Relaxed structures: NaCoO2

One point defect at a time was put into NaCoO2: O vacancy; Na vacancy; Co vacancy. The perfect cell has 28 atoms. Its lattice was held, and the atoms relaxed.

NaCoO2 (R-3m), relaxed in PBE (VASP):
{"group": "R-3m", "cell": {"a": 2.928, "c": 15.599}, "sites": [["Co", "3b", 0, 0, 0.5], ["Na", "3a", 0, 0, 0], ["O", "6c", 0, 0, 0.2294]]}

A neutral Na vacancy in NaCoO2 (R-3m), 28-atom cell, spin-polarized, relaxed in PBE (VASP):
{"group": "R-3", "cell": {"a": 7.746, "c": 15.599}, "sites": [["Co", "3b", 0, 0, 0.5], ["Co", "18f", 0.047, 0.8098, 0.1664], ["Na", "18f", 0.0584, 0.8054, 0.6665], ["O", "6c", 0, 0, 0.2296], ["O", "18f", 0.048, 0.8103, 0.4375], ["O", "18f", 0.0482, 0.8093, 0.893]]}

A neutral Co vacancy in NaCoO2 (R-3m), 28-atom cell, spin-polarized, relaxed in PBE (VASP):
{"group": "R3", "cell": {"a": 7.746, "c": 15.599}, "sites": [["Co", "9b", 0.0501, 0.8079, 0.8819], ["Co", "9b", 0.1412, 0.4245, 0.2156], ["Na", "3a", 0, 0, 0.7154], ["Na", "9b", 0.0534, 0.8234, 0.3744], ["Na", "9b", 0.1567, 0.4366, 0.7231], ["O", "3a", 0, 0, 0.488], ["O", "3a", 0, 0, 0.9428], ["O", "9b", 0.0462, 0.8079, 0.6122], ["O", "9b", 0.0559, 0.7847, 0.1504], ["O", "9b", 0.118, 0.3955, 0.9471], ["O", "9b", 0.1412, 0.4283, 0.4852]]}
